Crystal record: TiNbCP (P4/mmm)

TiNbCP was built from TiNbCN (P4/mmm; itself made from TiNbN2 by substitution) by replacing N by P.

How was it computed?
Structure relaxed by PBEsol in our DFT code. Relaxed separately: the machine-learned potential MACE-MPA-0 and r2SCAN+D3(BJ) (our DFT code).

Computing times, on virtual CPUs of a shared Intel Xeon (Granite Rapids) server
Method | k-points | One run
PBEsol (our DFT code) | 12×12×8 | 26 s on 1 CPU
r2SCAN+D3(BJ) (our DFT code) | 12×12×8 | 20 s on 1 CPU
MACE-MPA-0 | n/a | under 1 s on 1 CPU
One run is the wall time to compute the 4-atom cell from scratch, at fixed geometry with those k-points, plus any analysis of its bands, orbitals and charges, which differs between methods.

A machine-learned potential finds that this structure, once disturbed, distorts and gains at least 35 meV per atom. The density of states is a broadened average over interpolated bands, and can be 20% or more from the value at the Fermi level itself. PBEsol: This metal's phonons change too much with the k-mesh or smearing to give. The formation energy's elemental references include diamond-cubic C and orthorhombic P. The Fermi velocity is from interpolated bands, which at times puts it 10 to 20% too low.

What does the calculation predict?
Property | PBEsol | MACE-MPA-0 | r2SCAN+D3(BJ)
Formation energy (eV/atom) | −0.611 | −0.554 | −0.685
Volume per atom (Å³) | 12.94 | 12.82 | 13.08
Bulk modulus (GPa) | 213 | 211 | 213
Density of states at E_F (states/eV per atom) | 0.49 | n/a | 0.48
Shear modulus (GPa) | 132 | 115 | 138
Debye temperature from elasticity (K) | 665 | 622 | 680
Mean Fermi velocity (10⁵ m/s) | 6.0 | n/a | 6.3

It has no band gap in PBEsol, and the states at the Fermi level are mainly Ti d and Nb d.

What is known of its stability?
At 0 K, PBEsol finds no imaginary vibration at the zone centre, though local-orbital PBE in the program CP2K finds a vibration that is very soft or unstable.

Where are the atoms?
The crystal is tetragonal (P4/mmm). Its primitive cell in POSCAR format:
TiNbCP
1.0
3.293 0 0
0 3.293 0
0 0 4.7729
C P Ti Nb
1 1 1 1
Direct
0 0 0.5
0.5 0.5 0
0 0 0
0.5 0.5 0.5